Crystal record: RbHgCO3F (P-6m2)

This crystal was derived from KCdCO3F (P-6m2) by replacing K by Rb, then replacing Cd by Hg.

Method
VASP relaxed the cell in r2SCAN, with PBE PAW potentials (C, O, F, Rb_sv, Hg), a 520 eV cutoff, Gaussian smearing of 0.1 eV. A copy was also relaxed with PBEsol (VASP) and the machine-learned potential SevenNet-0.

Computing times, on virtual CPUs of a shared Intel Xeon server
Method | k-points | One run
r2SCAN (VASP) | 9×9×9 | not given
r2SCAN (GPAW) | 9×9×9 | 4.6 min on 8 CPUs
PBEsol (VASP) | 9×9×9 | not given
r2SCAN+D3(BJ) (VASP) | 9×9×9 | not given
SevenNet-0 | n/a | under 1 s on 1 CPU
One run is the wall time to compute the 7-atom cell from scratch, at fixed geometry with those k-points, plus any analysis of its bands, orbitals and charges, which differs between methods.

A machine-learned potential finds that this structure, once disturbed, distorts and gains at least 50 meV per atom. Spin-orbit coupling is left out of the properties listed below, though the crystal holds Hg. The formation energy's elemental references include diamond-cubic C.

Structure
{"space_group": "P-6m2 (No. 187)", "abc_angstrom": [5.155, 5.155, 4.679], "angles": [90, 90, 120], "sites": [["C", "1d", 0.3333, 0.6667, 0.5], ["O", "3k", 0.1889, 0.3777, 0.5], ["F", "1e", 0.6667, 0.3333, 0], ["Rb", "1a", 0, 0, 0], ["Hg", "1f", 0.6667, 0.3333, 0.5]]}

Stability
At 0 K, SevenNet-0 finds it unstable, with imaginary vibration at the zone centre (down to 210i cm⁻¹).

Properties
Method | Band gap (eV) | Formation energy (eV/atom) | Volume per atom (Å³) | Bulk modulus (GPa)
r2SCAN | 0.47 | −1.579 | 15.39 | n/a
PBEsol | 0.00 | −1.492 | 15.25 | n/a
SevenNet-0 | n/a | −1.485 | 15.91 | 49

In r2SCAN the gap is indirect; the valence edge is mainly O p; the conduction edge is mainly Hg s. In GPAW, r2SCAN gives a band gap of 0.67 eV.